Relaxed structures: TiSnS2Se2

In TiSnS2Se2, every Ti atom was replaced by Ge, Zr or Hf. Each began in the structure of TiSnS2Se2, and the atoms and the lattice relaxed within its symmetry.

GeSnS2Se2 (Cm), relaxed in rVV10:
{"group": "Cm", "cell": {"a": 13.415, "b": 3.727, "c": 6.447, "beta": 118.2}, "sites": [["Ge", "2a", 0.0019, 0.5, 0.5014], ["S", "2a", 0.1247, 0, 0.7754], ["S", "2a", 0.1267, 0.5, 0.3091], ["Se", "2a", 0.3702, 0, 0.6931], ["Se", "2a", 0.3703, 0.5, 0.2153], ["Sn", "2a", 0.0062, 0, 0.0057]]}

GeSnS2Se2 (Cm), relaxed in HSE06+D3(BJ):
{"group": "Cm", "cell": {"a": 13.16, "b": 3.588, "c": 6.222, "beta": 117.79}, "sites": [["Ge", "2a", 0.4979, 0, 0.4984], ["S", "2a", 0.3749, 0, 0.6905], ["S", "2a", 0.378, 0.5, 0.2284], ["Se", "2a", 0.1273, 0, 0.7819], ["Se", "2a", 0.128, 0.5, 0.3067], ["Sn", "2a", 0.4938, 0.5, 0.9941]]}

ZrSnS2Se2 (Cm), relaxed in r2SCAN+D3(BJ):
{"group": "Cm", "cell": {"a": 13.686, "b": 3.727, "c": 6.555, "beta": 117.37}, "sites": [["S", "2a", 0.1187, 0.5, 0.9631], ["S", "2a", 0.1229, 0, 0.4458], ["Se", "2a", 0.3718, 0, 0.0544], ["Se", "2a", 0.3754, 0.5, 0.5288], ["Sn", "2a", 0.4905, 0.5, 0.9831], ["Zr", "2a", 0.0207, 0.5, 0.5247]]}

ZrSnS2Se2 (Cm), relaxed in rVV10:
{"group": "Cm", "cell": {"a": 13.694, "b": 3.765, "c": 6.727, "beta": 118.04}, "sites": [["S", "2a", 0.1187, 0.5, 0.9617], ["S", "2a", 0.1298, 0, 0.4612], ["Se", "2a", 0.3693, 0, 0.0657], ["Se", "2a", 0.3717, 0.5, 0.5166], ["Sn", "2a", 0.4826, 0.5, 0.9658], ["Zr", "2a", 0.0279, 0.5, 0.529]]}

ZrSnS2Se2 (Cm), relaxed in HSE06+D3(BJ):
{"group": "Cm", "cell": {"a": 13.251, "b": 3.683, "c": 6.466, "beta": 117.98}, "sites": [["S", "2a", 0.1231, 0.5, 0.9694], ["S", "2a", 0.1278, 0, 0.4502], ["Se", "2a", 0.3672, 0, 0.0495], ["Se", "2a", 0.3708, 0.5, 0.5232], ["Sn", "2a", 0.4902, 0.5, 0.9828], ["Zr", "2a", 0.0209, 0.5, 0.5249]]}

HfSnS2Se2 (Cm), relaxed in r2SCAN+D3(BJ):
{"group": "Cm", "cell": {"a": 13.727, "b": 3.707, "c": 6.516, "beta": 117.28}, "sites": [["Hf", "2a", 0.017, 0.5, 0.5197], ["S", "2a", 0.119, 0.5, 0.9585], ["S", "2a", 0.122, 0, 0.4507], ["Se", "2a", 0.373, 0, 0.0545], ["Se", "2a", 0.3757, 0.5, 0.5299], ["Sn", "2a", 0.4933, 0.5, 0.9867]]}

HfSnS2Se2 (Cm), relaxed in HSE06+D3(BJ):
{"group": "Cm", "cell": {"a": 13.299, "b": 3.672, "c": 6.438, "beta": 117.91}, "sites": [["Hf", "2a", 0.0172, 0.5, 0.5198], ["S", "2a", 0.1235, 0.5, 0.9654], ["S", "2a", 0.127, 0, 0.4537], ["Se", "2a", 0.3681, 0, 0.0484], ["Se", "2a", 0.371, 0.5, 0.5253], ["Sn", "2a", 0.4932, 0.5, 0.9873]]}

GeSnS2Se2 (Cm), held on the lattice of TiSnS2Se2, relaxed in r2SCAN+D3(BJ):
{"group": "Cm", "cell": {"a": 13.538, "b": 3.596, "c": 6.402, "beta": 117.65}, "sites": [["Ge", "2a", 0.002, 0.5, 0.5017], ["S", "2a", 0.119, 0, 0.4664], ["S", "2a", 0.1222, 0.5, 0.9364], ["Se", "2a", 0.375, 0, 0.0566], ["Se", "2a", 0.376, 0.5, 0.5339], ["Sn", "2a", 0.0058, 0, 0.0051]]}

GeSnS2Se2 (Cm), held on the lattice of TiSnS2Se2, relaxed in rVV10:
{"group": "Cm", "cell": {"a": 13.651, "b": 3.622, "c": 6.606, "beta": 118.81}, "sites": [["Ge", "2a", 0.0018, 0.5, 0.4992], ["S", "2a", 0.1228, 0, 0.4715], ["S", "2a", 0.1265, 0.5, 0.9452], ["Se", "2a", 0.3708, 0, 0.0501], ["Se", "2a", 0.3719, 0.5, 0.5293], ["Sn", "2a", 0.0063, 0, 0.0046]]}

GeSnS2Se2 (Cm), held on the lattice of TiSnS2Se2, relaxed in HSE06+D3(BJ):
{"group": "Cm", "cell": {"a": 13.041, "b": 3.567, "c": 6.3, "beta": 117.88}, "sites": [["Ge", "2a", 0.0022, 0.5, 0.502], ["S", "2a", 0.1228, 0, 0.4692], ["S", "2a", 0.1259, 0.5, 0.9376], ["Se", "2a", 0.3712, 0, 0.0548], ["Se", "2a", 0.3719, 0.5, 0.5307], ["Sn", "2a", 0.0061, 0, 0.0058]]}
